Relaxed structures: YN

One point defect at a time was put into YN: N vacancy; Y vacancy; N interstitial. The perfect cell has 32 atoms. Its lattice was held, and the atoms relaxed.

A neutral N vacancy in YN (F-43m), 32-atom cell, spin-polarized, relaxed in PBE (VASP):
{"group": "I-43m", "cell": {"a": 10.553}, "sites": [["N", "6b", 0, 0, 0.5], ["N", "24g", 0.0027, 0.2503, 0.7497], ["Y", "8c", 0.1298, 0.1298, 0.8702], ["Y", "24g", 0.1235, 0.1235, 0.3739]]}

A neutral Y vacancy in YN (F-43m), 32-atom cell, spin-polarized, relaxed in PBE (VASP):
{"group": "I-43m", "cell": {"a": 10.553}, "sites": [["N", "8c", 0.1488, 0.1488, 0.1488], ["N", "24g", 0.1222, 0.3758, 0.3758], ["Y", "6b", 0, 0, 0.5], ["Y", "24g", 0.003, 0.253, 0.747]]}

A neutral N interstitial in YN (F-43m), 32-atom cell, spin-polarized, relaxed in PBE (VASP):
{"group": "R3m", "cell": {"a": 14.924, "c": 9.139}, "sites": [["N", "3a", 0, 0, 0.1425], ["N", "3a", 0, 0, 0.2892], ["N", "9b", 0.0006, 0.5003, 0.2529], ["N", "9b", 0.0863, 0.1725, 0.9166], ["N", "9b", 0.1691, 0.0845, 0.5952], ["N", "18c", 0.0003, 0.2515, 0.2539], ["Y", "3a", 0, 0, 0.5267], ["Y", "9b", 0.0879, 0.1757, 0.1663], ["Y", "9b", 0.1672, 0.0836, 0.8434], ["Y", "9b", 0.1676, 0.3352, 0.8347], ["Y", "18c", 0.0009, 0.2495, 0.5046]]}
